Tetragonal NiCuHg2 from first principles

NiCuHg2 was derived from CoCuHg2 (Pmmm; itself made from NiZn by substitution) by replacing Co by Ni.

How was it computed?
The geometry is from PBE (Quantum ESPRESSO, 45 Ry cutoff) under symmetry constraints.

Computing times, on virtual CPUs of a shared server
Method | k-points | One run
PBE (Quantum ESPRESSO) | 12×12×5 | 1.9 min on 2 CPUs
One run is the wall time to compute the 4-atom cell from scratch, at fixed geometry with those k-points, plus any analysis of its bands, orbitals and charges, which differs between methods.

A machine-learned potential finds that this structure, once disturbed, distorts and gains at least 5 meV per atom. The density of states is a broadened average over interpolated bands, and can be 20% or more from the value at the Fermi level itself. The properties listed below are for a state with no moment on Ni. The Fermi velocity is from interpolated bands, which at times puts it 10 to 20% too low.

Where are the atoms?
The crystal is tetragonal (P4/mmm). Its primitive cell in JSON:
{"lattice_angstrom": [[3.1097, 0.0, 0.0], [0.0, 3.1097, 0.0], [0.0, 0.0, 6.7005]], "species": ["Ni", "Cu", "Hg", "Hg"], "fractional": [[0.0, 0.0, 0.0], [0.0, 0.0, 0.5], [0.5, 0.5, 0.2439], [0.5, 0.5, 0.7561]]}

What is known of its stability?
In PBE it is unstable against its elements.

What does the calculation predict?
Formation energy (eV/atom): PBE gives 0.213
Volume per atom (Å³): PBE gives 16.20
Density of states at E_F (states/eV per atom): PBE gives 0.52
Mean Fermi velocity (10⁵ m/s): PBE gives 6.3

It has no band gap in PBE. The machine-learned potential MACE-MPA-0 has no result, as it relaxes the parent to another structure.